Relaxed structures: Ir5Rh

In Ir5Rh, one Rh atom in 6 was replaced by Pd or Ag. All runs used one cell of 36 atoms, in which the atoms and the lattice relaxed.

Ir5Rh (Amm2), relaxed in r2SCAN:
{"group": "Amm2", "cell": {"a": 4.41, "b": 2.726, "c": 14.148}, "sites": [["Ir", "2a", 0, 0, 0.3325], ["Ir", "2a", 0, 0, 0.6667], ["Ir", "2b", 0.5, 0, 0.1094], ["Ir", "2b", 0.5, 0, 0.4441], ["Ir", "2b", 0.5, 0, 0.7784], ["Rh", "2a", 0, 0, 0.9998]]}

Ir5Rh (Amm2), relaxed in r2SCAN+D3(BJ)-ATM:
{"group": "Amm2", "cell": {"a": 4.404, "b": 2.722, "c": 14.122}, "sites": [["Ir", "2a", 0, 0, 0.1094], ["Ir", "2a", 0, 0, 0.4441], ["Ir", "2a", 0, 0, 0.7784], ["Ir", "2b", 0.5, 0, 0.3326], ["Ir", "2b", 0.5, 0, 0.6667], ["Rh", "2b", 0.5, 0, 0.9998]]}

Ir5Rh (Amm2), relaxed in HSE06:
{"group": "Amm2", "cell": {"a": 4.38, "b": 2.712, "c": 14.075}, "sites": [["Ir", "2a", 0, 0, 0.3324], ["Ir", "2a", 0, 0, 0.6668], ["Ir", "2b", 0.5, 0, 0.1091], ["Ir", "2b", 0.5, 0, 0.4441], ["Ir", "2b", 0.5, 0, 0.7788], ["Rh", "2a", 0, 0, 0.9998]]}

Pd substituting for Rh in Ir5Rh (Amm2), 1 in 6, relaxed in r2SCAN:
{"group": "Imm2", "cell": {"a": 8.183, "b": 8.83, "c": 14.152}, "sites": [["Ir", "2a", 0, 0, 0.3323], ["Ir", "2a", 0, 0, 0.6667], ["Ir", "2b", 0, 0.5, 0.3326], ["Ir", "2b", 0, 0.5, 0.6665], ["Ir", "4c", 0.167, 0.5, 0.8323], ["Ir", "4c", 0.1671, 0, 0.8316], ["Ir", "4c", 0.1675, 0.5, 0.1668], ["Ir", "4c", 0.168, 0, 0.1675], ["Ir", "4d", 0, 0.2498, 0.7788], ["Ir", "4d", 0, 0.25, 0.4442], ["Ir", "4d", 0, 0.2525, 0.1102], ["Ir", "8e", 0.1666, 0.25, 0.2784], ["Ir", "8e", 0.1672, 0.2521, 0.9438], ["Ir", "8e", 0.1673, 0.2506, 0.6091], ["Pd", "2a", 0, 0, 0.9997], ["Rh", "2b", 0, 0.5, 0], ["Rh", "4c", 0.1651, 0.5, 0.4998], ["Rh", "4c", 0.1662, 0, 0.5002]]}

Pd substituting for Rh in Ir5Rh (Amm2), 1 in 6, relaxed in PBEsol:
{"group": "Imm2", "cell": {"a": 8.149, "b": 8.799, "c": 14.097}, "sites": [["Ir", "2a", 0, 0, 0.3324], ["Ir", "2a", 0, 0, 0.6666], ["Ir", "2b", 0, 0.5, 0.3327], ["Ir", "2b", 0, 0.5, 0.6665], ["Ir", "4c", 0.167, 0.5, 0.8324], ["Ir", "4c", 0.1671, 0, 0.8317], ["Ir", "4c", 0.1674, 0.5, 0.1668], ["Ir", "4c", 0.1678, 0, 0.1674], ["Ir", "4d", 0, 0.2498, 0.7786], ["Ir", "4d", 0, 0.25, 0.4443], ["Ir", "4d", 0, 0.2522, 0.1101], ["Ir", "8e", 0.1666, 0.25, 0.2783], ["Ir", "8e", 0.1671, 0.2505, 0.6093], ["Ir", "8e", 0.1672, 0.252, 0.9439], ["Pd", "2a", 0, 0, 0.9996], ["Rh", "2b", 0, 0.5, 0.9999], ["Rh", "4c", 0.1651, 0.5, 0.4997], ["Rh", "4c", 0.1663, 0, 0.5001]]}

Pd substituting for Rh in Ir5Rh (Amm2), 1 in 6, relaxed in r2SCAN+D3(BJ)-ATM:
{"group": "Imm2", "cell": {"a": 8.17, "b": 8.816, "c": 14.127}, "sites": [["Ir", "2a", 0, 0, 0.3324], ["Ir", "2a", 0, 0, 0.6666], ["Ir", "2b", 0, 0.5, 0.3326], ["Ir", "2b", 0, 0.5, 0.6666], ["Ir", "4c", 0.167, 0.5, 0.8323], ["Ir", "4c", 0.1671, 0, 0.8317], ["Ir", "4c", 0.1675, 0.5, 0.1668], ["Ir", "4c", 0.1679, 0, 0.1675], ["Ir", "4d", 0, 0.2497, 0.7788], ["Ir", "4d", 0, 0.25, 0.4442], ["Ir", "4d", 0, 0.2525, 0.1101], ["Ir", "8e", 0.1665, 0.25, 0.2784], ["Ir", "8e", 0.1672, 0.2521, 0.9438], ["Ir", "8e", 0.1673, 0.2506, 0.6091], ["Pd", "2a", 0, 0, 0.9997], ["Rh", "2b", 0, 0.5, 0], ["Rh", "4c", 0.1652, 0.5, 0.4997], ["Rh", "4c", 0.1662, 0, 0.5002]]}

Pd substituting for Rh in Ir5Rh (Amm2), 1 in 6, relaxed in HSE06:
{"group": "Imm2", "cell": {"a": 8.141, "b": 8.774, "c": 14.076}, "sites": [["Ir", "2a", 0, 0, 0.3321], ["Ir", "2a", 0, 0, 0.6667], ["Ir", "2b", 0, 0.5, 0.3325], ["Ir", "2b", 0, 0.5, 0.6663], ["Ir", "4c", 0.1671, 0.5, 0.8321], ["Ir", "4c", 0.1671, 0, 0.8315], ["Ir", "4c", 0.1678, 0.5, 0.1669], ["Ir", "4c", 0.1686, 0, 0.1677], ["Ir", "4d", 0, 0.2497, 0.7792], ["Ir", "4d", 0, 0.2501, 0.4442], ["Ir", "4d", 0, 0.2532, 0.1102], ["Ir", "8e", 0.1666, 0.25, 0.2787], ["Ir", "8e", 0.1672, 0.2525, 0.9437], ["Ir", "8e", 0.1673, 0.251, 0.6087], ["Pd", "2a", 0, 0, 0.9998], ["Rh", "2b", 0, 0.5, 0.0005], ["Rh", "4c", 0.1652, 0.5, 0.4998], ["Rh", "4c", 0.166, 0, 0.5003]]}

Ag substituting for Rh in Ir5Rh (Amm2), 1 in 6, relaxed in r2SCAN:
{"group": "Imm2", "cell": {"a": 8.195, "b": 8.836, "c": 14.171}, "sites": [["Ag", "2a", 0, 0, 0.9997], ["Ir", "2a", 0, 0, 0.3323], ["Ir", "2a", 0, 0, 0.6668], ["Ir", "2b", 0, 0.5, 0.3328], ["Ir", "2b", 0, 0.5, 0.6661], ["Ir", "4c", 0.1666, 0.5, 0.8324], ["Ir", "4c", 0.1675, 0, 0.8303], ["Ir", "4c", 0.1676, 0.5, 0.1663], ["Ir", "4c", 0.1697, 0, 0.1687], ["Ir", "4d", 0, 0.2497, 0.779], ["Ir", "4d", 0, 0.2502, 0.4444], ["Ir", "4d", 0, 0.2536, 0.1112], ["Ir", "8e", 0.1667, 0.2501, 0.2783], ["Ir", "8e", 0.1677, 0.251, 0.609], ["Ir", "8e", 0.1687, 0.2538, 0.9433], ["Rh", "2b", 0, 0.5, 0.0003], ["Rh", "4c", 0.1647, 0.5, 0.4998], ["Rh", "4c", 0.1649, 0, 0.5007]]}

Ag substituting for Rh in Ir5Rh (Amm2), 1 in 6, relaxed in PBEsol:
{"group": "Imm2", "cell": {"a": 8.159, "b": 8.806, "c": 14.114}, "sites": [["Ag", "2a", 0, 0, 0.9996], ["Ir", "2a", 0, 0, 0.3324], ["Ir", "2a", 0, 0, 0.6667], ["Ir", "2b", 0, 0.5, 0.3329], ["Ir", "2b", 0, 0.5, 0.6663], ["Ir", "4c", 0.1667, 0.5, 0.8325], ["Ir", "4c", 0.1676, 0.5, 0.1664], ["Ir", "4c", 0.1676, 0, 0.8305], ["Ir", "4c", 0.1694, 0, 0.1684], ["Ir", "4d", 0, 0.2497, 0.7787], ["Ir", "4d", 0, 0.2501, 0.4443], ["Ir", "4d", 0, 0.2535, 0.111], ["Ir", "8e", 0.1666, 0.2501, 0.2782], ["Ir", "8e", 0.1674, 0.2509, 0.6091], ["Ir", "8e", 0.1684, 0.2536, 0.9435], ["Rh", "2b", 0, 0.5, 0.0002], ["Rh", "4c", 0.1645, 0.5, 0.4997], ["Rh", "4c", 0.1653, 0, 0.5005]]}

Ag substituting for Rh in Ir5Rh (Amm2), 1 in 6, relaxed in r2SCAN+D3(BJ)-ATM:
{"group": "Imm2", "cell": {"a": 8.181, "b": 8.821, "c": 14.147}, "sites": [["Ag", "2a", 0, 0, 0.9997], ["Ir", "2a", 0, 0, 0.3323], ["Ir", "2a", 0, 0, 0.6668], ["Ir", "2b", 0, 0.5, 0.3328], ["Ir", "2b", 0, 0.5, 0.6661], ["Ir", "4c", 0.1666, 0.5, 0.8324], ["Ir", "4c", 0.1675, 0.5, 0.1664], ["Ir", "4c", 0.1675, 0, 0.8304], ["Ir", "4c", 0.1696, 0, 0.1686], ["Ir", "4d", 0, 0.2496, 0.7789], ["Ir", "4d", 0, 0.2502, 0.4443], ["Ir", "4d", 0, 0.2535, 0.111], ["Ir", "8e", 0.1666, 0.2501, 0.2783], ["Ir", "8e", 0.1675, 0.251, 0.609], ["Ir", "8e", 0.1686, 0.2538, 0.9434], ["Rh", "2b", 0, 0.5, 0.0004], ["Rh", "4c", 0.1648, 0.5, 0.4997], ["Rh", "4c", 0.165, 0, 0.5007]]}

Ag substituting for Rh in Ir5Rh (Amm2), 1 in 6, relaxed in HSE06:
{"group": "Imm2", "cell": {"a": 8.158, "b": 8.778, "c": 14.093}, "sites": [["Ag", "2a", 0, 0, 0.0002], ["Ir", "2a", 0, 0, 0.3322], ["Ir", "2a", 0, 0, 0.6668], ["Ir", "2b", 0, 0.5, 0.3327], ["Ir", "2b", 0, 0.5, 0.6657], ["Ir", "4c", 0.166, 0.5, 0.8326], ["Ir", "4c", 0.1674, 0.5, 0.1661], ["Ir", "4c", 0.1675, 0, 0.83], ["Ir", "4c", 0.1707, 0, 0.1691], ["Ir", "4d", 0, 0.2495, 0.7793], ["Ir", "4d", 0, 0.2504, 0.4448], ["Ir", "4d", 0, 0.2541, 0.1113], ["Ir", "8e", 0.1669, 0.25, 0.2785], ["Ir", "8e", 0.1679, 0.2514, 0.6086], ["Ir", "8e", 0.1693, 0.2536, 0.943], ["Rh", "2b", 0, 0.5, 0.0009], ["Rh", "4c", 0.1637, 0, 0.5008], ["Rh", "4c", 0.1655, 0.5, 0.4997]]}
